Relaxed structures: TaAl3

In TaAl3, every Ta atom was replaced by Ti or V. Each began in the structure of TaAl3, and the atoms and the lattice relaxed within its symmetry.

TaAl3 (I4/mmm), relaxed in PBEsol+SOC (VASP):
{"group": "I4/mmm", "cell": {"a": 3.831, "c": 8.501}, "sites": [["Al", "2b", 0, 0, 0.5], ["Al", "4d", 0, 0.5, 0.25], ["Ta", "2a", 0, 0, 0]]}

TiAl3 (I4/mmm), relaxed in PBEsol+SOC (VASP):
{"group": "I4/mmm", "cell": {"a": 3.817, "c": 8.55}, "sites": [["Al", "2b", 0, 0, 0.5], ["Al", "4d", 0, 0.5, 0.25], ["Ti", "2a", 0, 0, 0]]}

VAl3 (I4/mmm), relaxed in PBEsol+SOC (VASP):
{"group": "I4/mmm", "cell": {"a": 3.74, "c": 8.25}, "sites": [["Al", "2b", 0, 0, 0.5], ["Al", "4d", 0, 0.5, 0.25], ["V", "2a", 0, 0, 0]]}

VAl3 (I4/mmm), held on the lattice of TaAl3, relaxed in PBEsol (GPAW):
{"group": "I4/mmm", "cell": {"a": 3.834, "c": 8.513}, "sites": [["Al", "2b", 0, 0, 0.5], ["Al", "4d", 0, 0.5, 0.25], ["V", "2a", 0, 0, 0]]}

VAl3 (I4/mmm), held on the lattice of TaAl3, relaxed in PBEsol+SOC (VASP):
{"group": "I4/mmm", "cell": {"a": 3.831, "c": 8.502}, "sites": [["Al", "2b", 0, 0, 0.5], ["Al", "4d", 0, 0.5, 0.25], ["V", "2a", 0, 0, 0]]}

VAl3 (I4/mmm), held on the lattice of TaAl3, relaxed in r2SCAN (VASP):
{"group": "I4/mmm", "cell": {"a": 3.834, "c": 8.5}, "sites": [["Al", "2b", 0, 0, 0.5], ["Al", "4d", 0, 0.5, 0.25], ["V", "2a", 0, 0, 0]]}

VAl3 (I4/mmm), held on the lattice of TaAl3, relaxed in PBE (SIESTA):
{"group": "I4/mmm", "cell": {"a": 3.862, "c": 8.575}, "sites": [["Al", "2b", 0, 0, 0.5], ["Al", "4d", 0, 0.5, 0.25], ["V", "2a", 0, 0, 0]]}
